Relaxed structures: RbKPtTe2

In RbKPtTe2, one Rb atom in 8 was replaced by Na or Cs. All runs used one cell of 40 atoms, in which the atoms and the lattice relaxed.

Na substituting for Rb in RbKPtTe2 (Imm2), 1 in 8, relaxed in HSE06:
{"group": "Fmm2", "cell": {"a": 15.992, "b": 16.118, "c": 21.076}, "sites": [["K", "4a", 0, 0, 0.2913], ["K", "4a", 0, 0, 0.7994], ["K", "8d", 0.2482, 0, 0.7966], ["K", "16e", 0.1252, 0.2488, 0.5454], ["Na", "4a", 0, 0, 0.0107], ["Pt", "8b", 0.25, 0.25, 0.4002], ["Pt", "8c", 0, 0.2485, 0.3988], ["Pt", "8d", 0.1248, 0, 0.1446], ["Pt", "8d", 0.1252, 0, 0.6501], ["Rb", "4a", 0, 0, 0.4988], ["Rb", "8d", 0.2477, 0, 0.9986], ["Rb", "16e", 0.1246, 0.2496, 0.749], ["Te", "8c", 0, 0.1072, 0.65], ["Te", "8c", 0, 0.1074, 0.1405], ["Te", "16e", 0.1234, 0.1426, 0.9008], ["Te", "16e", 0.1256, 0.1416, 0.3982], ["Te", "16e", 0.2497, 0.1075, 0.1493]]}

Na substituting for Rb in RbKPtTe2 (Imm2), 1 in 8, relaxed in PBEsol:
{"group": "Fmm2", "cell": {"a": 15.739, "b": 15.924, "c": 20.822}, "sites": [["K", "4a", 0, 0, 0.202], ["K", "4a", 0, 0, 0.7095], ["K", "8c", 0, 0.2482, 0.2044], ["K", "16e", 0.2488, 0.1253, 0.4554], ["Na", "4a", 0, 0, 0.9907], ["Pt", "8b", 0.25, 0.25, 0.0996], ["Pt", "8c", 0, 0.1248, 0.8553], ["Pt", "8c", 0, 0.1252, 0.3499], ["Pt", "8d", 0.2479, 0, 0.6014], ["Rb", "4a", 0, 0, 0.5001], ["Rb", "8c", 0, 0.2477, 0.0003], ["Rb", "16e", 0.2499, 0.1245, 0.25], ["Te", "8d", 0.1095, 0, 0.35], ["Te", "8d", 0.1096, 0, 0.8594], ["Te", "16e", 0.1098, 0.2497, 0.8506], ["Te", "16e", 0.139, 0.1258, 0.6016], ["Te", "16e", 0.1406, 0.1231, 0.0992]]}

Na substituting for Rb in RbKPtTe2 (Imm2), 1 in 8, relaxed in r2SCAN:
{"group": "Fmm2", "cell": {"a": 15.993, "b": 16.094, "c": 20.942}, "sites": [["K", "4a", 0, 0, 0.2906], ["K", "4a", 0, 0, 0.7985], ["K", "8d", 0.2481, 0, 0.7962], ["K", "16e", 0.1253, 0.2488, 0.545], ["Na", "4a", 0, 0, 0.0102], ["Pt", "8b", 0.25, 0.25, 0.4004], ["Pt", "8c", 0, 0.2485, 0.3988], ["Pt", "8d", 0.1248, 0, 0.1446], ["Pt", "8d", 0.1251, 0, 0.6501], ["Rb", "4a", 0, 0, 0.4993], ["Rb", "8d", 0.2482, 0, 0.9992], ["Rb", "16e", 0.1244, 0.2498, 0.7494], ["Te", "8c", 0, 0.1084, 0.6499], ["Te", "8c", 0, 0.1084, 0.1402], ["Te", "16e", 0.1233, 0.1414, 0.9009], ["Te", "16e", 0.1256, 0.1405, 0.3983], ["Te", "16e", 0.2497, 0.1086, 0.1494]]}

Na substituting for Rb in RbKPtTe2 (Imm2), 1 in 8, relaxed in HISS:
{"group": "Fmm2", "cell": {"a": 15.921, "b": 16.075, "c": 21.035}, "sites": [["K", "4a", 0, 0, 0.2923], ["K", "4a", 0, 0, 0.7998], ["K", "8d", 0.2483, 0, 0.7972], ["K", "16e", 0.1252, 0.2489, 0.5461], ["Na", "4a", 0, 0, 0.0085], ["Pt", "8b", 0.25, 0.25, 0.4001], ["Pt", "8c", 0, 0.2487, 0.3988], ["Pt", "8d", 0.1249, 0, 0.1447], ["Pt", "8d", 0.1251, 0, 0.6499], ["Rb", "4a", 0, 0, 0.4984], ["Rb", "8d", 0.248, 0, 0.9984], ["Rb", "16e", 0.1246, 0.2498, 0.7486], ["Te", "8c", 0, 0.1074, 0.1406], ["Te", "8c", 0, 0.1074, 0.6498], ["Te", "16e", 0.1235, 0.1424, 0.9007], ["Te", "16e", 0.1255, 0.1416, 0.3983], ["Te", "16e", 0.2498, 0.1076, 0.1492]]}

Cs substituting for Rb in RbKPtTe2 (Imm2), 1 in 8, relaxed in HSE06:
{"group": "Fmm2", "cell": {"a": 16.029, "b": 16.223, "c": 21.31}, "sites": [["Cs", "4a", 0, 0, 0.9988], ["K", "4a", 0, 0, 0.2979], ["K", "4a", 0, 0, 0.7947], ["K", "8d", 0.2493, 0, 0.295], ["K", "16e", 0.125, 0.2499, 0.0453], ["Pt", "8b", 0.25, 0.25, 0.3981], ["Pt", "8c", 0, 0.2494, 0.8989], ["Pt", "8d", 0.125, 0, 0.6483], ["Pt", "8d", 0.125, 0, 0.1511], ["Rb", "4a", 0, 0, 0.4988], ["Rb", "8d", 0.2494, 0, 0.4985], ["Rb", "16e", 0.1254, 0.2499, 0.7488], ["Te", "8c", 0, 0.1069, 0.6483], ["Te", "8c", 0, 0.107, 0.153], ["Te", "16e", 0.1248, 0.1435, 0.3988], ["Te", "16e", 0.1257, 0.1432, 0.8978], ["Te", "16e", 0.25, 0.1068, 0.1484]]}

Cs substituting for Rb in RbKPtTe2 (Imm2), 1 in 8, relaxed in PBEsol:
{"group": "Fmm2", "cell": {"a": 15.843, "b": 15.961, "c": 21.034}, "sites": [["Cs", "4a", 0, 0, 0.0004], ["K", "4a", 0, 0, 0.206], ["K", "4a", 0, 0, 0.703], ["K", "8c", 0, 0.2493, 0.7058], ["K", "16e", 0.2497, 0.1249, 0.9555], ["Pt", "8b", 0.25, 0.25, 0.1021], ["Pt", "8c", 0, 0.125, 0.8492], ["Pt", "8c", 0, 0.125, 0.3517], ["Pt", "8d", 0.2491, 0, 0.1011], ["Rb", "4a", 0, 0, 0.5003], ["Rb", "8c", 0, 0.2494, 0.5005], ["Rb", "16e", 0.2498, 0.1254, 0.2503], ["Te", "8d", 0.1091, 0, 0.3516], ["Te", "8d", 0.1093, 0, 0.8471], ["Te", "16e", 0.1091, 0.2499, 0.8517], ["Te", "16e", 0.1408, 0.1259, 0.1021], ["Te", "16e", 0.1414, 0.1247, 0.6012]]}

Cs substituting for Rb in RbKPtTe2 (Imm2), 1 in 8, relaxed in r2SCAN:
{"group": "Fmm2", "cell": {"a": 16.028, "b": 16.204, "c": 21.186}, "sites": [["Cs", "4a", 0, 0, 0.9995], ["K", "4a", 0, 0, 0.2978], ["K", "4a", 0, 0, 0.7942], ["K", "8d", 0.2492, 0, 0.2944], ["K", "16e", 0.1249, 0.2498, 0.0448], ["Pt", "8b", 0.25, 0.25, 0.3979], ["Pt", "8c", 0, 0.2493, 0.8989], ["Pt", "8d", 0.125, 0, 0.1513], ["Pt", "8d", 0.125, 0, 0.6483], ["Rb", "4a", 0, 0, 0.4993], ["Rb", "8d", 0.2496, 0, 0.4989], ["Rb", "16e", 0.1255, 0.2498, 0.7492], ["Te", "8c", 0, 0.108, 0.6484], ["Te", "8c", 0, 0.1081, 0.1536], ["Te", "16e", 0.1248, 0.1424, 0.3989], ["Te", "16e", 0.1258, 0.1421, 0.8977], ["Te", "16e", 0.2499, 0.108, 0.1483]]}

Cs substituting for Rb in RbKPtTe2 (Imm2), 1 in 8, relaxed in HISS:
{"group": "Fmm2", "cell": {"a": 15.956, "b": 16.177, "c": 21.271}, "sites": [["Cs", "4a", 0, 0, 0.9985], ["K", "4a", 0, 0, 0.2984], ["K", "4a", 0, 0, 0.7954], ["K", "8d", 0.2493, 0, 0.2958], ["K", "16e", 0.125, 0.2498, 0.0461], ["Pt", "8b", 0.25, 0.25, 0.3979], ["Pt", "8c", 0, 0.2494, 0.8987], ["Pt", "8d", 0.125, 0, 0.6483], ["Pt", "8d", 0.125, 0, 0.1509], ["Rb", "4a", 0, 0, 0.4984], ["Rb", "8d", 0.2494, 0, 0.4981], ["Rb", "16e", 0.1254, 0.2498, 0.7484], ["Te", "8c", 0, 0.107, 0.6483], ["Te", "8c", 0, 0.1072, 0.1528], ["Te", "16e", 0.1248, 0.1434, 0.3987], ["Te", "16e", 0.1258, 0.143, 0.8977], ["Te", "16e", 0.2499, 0.107, 0.1483]]}
